Y3Fe3Ga8 (Immm)

The starting structure is that of Y3Rh3Ga8 (Immm), with Rh replaced by Fe.

VASP relaxed the atoms and the lattice in PBE, with PBE PAW potentials (Fe_pv, Ga_d, Y_sv), a 520 eV cutoff, Gaussian smearing of 0.1 eV and 6×3×2 k-points along the computed cell's own vectors. The spins are collinear and spin–orbit coupling is left out, so no moment has an orbital part. An atom's moment is the part within a sphere round it, so the atoms' moments needn't add up to the cell's. In a test, such moments on V to Ni lay typically 0.2 to 0.4 μB from measured ordered moments. In a test, a search of spin orders like the one below ended with antiparallel spins for three in four known antiferromagnets, and with parallel ones for seven in eight ferromagnets.

Computing times, on virtual CPUs of a shared server
Method | k-points | Work | Runs | Total CPU time
PBE (VASP) | 6×3×2 | 1 cell of 28 atoms, relaxed | 12 | 67 h
A total includes any relaxation, mostly from another method's geometry, and further runs for band edges, spin states, other properties or references, whose cells and meshes can differ.

The PBE formation energy is against the pure elements, each relaxed by the same method, and has no fitted corrections. In a test on known compounds, such values lay typically 0.05 eV per atom from measured enthalpies, and over 0.18 in one case of ten. It doesn't show whether the crystal is stable against other compounds.

Property | Method and value
Net spin moment of the 28-atom cell | PBE gives 0.00 μB
Formation energy | PBE gives −0.461 eV/atom
Volume | PBE gives 17.49 Å³ per atom

In PBE the state given has antiparallel spins that cancel, and no gap or one of under 0.1 eV. Its spins started with sizes of 3 μB on Fe. The cell was doubled to hold this order. The crystal was first relaxed from a start with parallel spins, and two other patterns of signs were then tried at that geometry. The lower lay 10 meV per atom of Fe below the first state, so it was relaxed in its turn and is the one given. The first had parallel spins, with a net moment of 13.19 μB for this cell. So small a difference leaves the true order open. The relaxation kept the symmetry of the atoms and their starting spins. Any distortions of under 0.02 Å were then averaged out.

The crystal is orthorhombic (Immm). Its 28-atom cell in extended XYZ format, in Å:
28
Lattice="4.2359 0 0 0 9.2505 0 0 0 12.5012" pbc="T T T"
Fe 2.118 0 0
Fe 2.118 3.121 6.251
Fe 2.118 6.13 6.251
Fe 0 4.625 6.251
Fe 0 7.746 0
Fe 0 1.504 0
Ga 0 6.543 4.669
Ga 0 2.708 7.832
Ga 0 2.708 4.669
Ga 0 6.543 7.832
Ga 2.118 1.296 8.117
Ga 2.118 7.955 4.384
Ga 2.118 7.955 8.117
Ga 2.118 1.296 4.384
Ga 2.118 1.918 10.92
Ga 2.118 7.333 1.582
Ga 2.118 7.333 10.92
Ga 2.118 1.918 1.582
Ga 0 5.921 1.867
Ga 0 3.329 10.635
Ga 0 3.329 1.867
Ga 0 5.921 10.635
Y 0 0 6.251
Y 0 0 2.538
Y 0 0 9.963
Y 2.118 4.625 0
Y 2.118 4.625 8.789
Y 2.118 4.625 3.712

Spin moments in μB, in the same order of atoms:
PBE: 2.40 −2.19 −2.19 −2.40 2.19 2.19 0.02 0.02 0.02 0.02 0.00 0.00 0.00 0.00 −0.02 −0.02 −0.02 −0.02 0.00 0.00 0.00 0.00 0.02 −0.06 −0.06 −0.02 0.06 0.06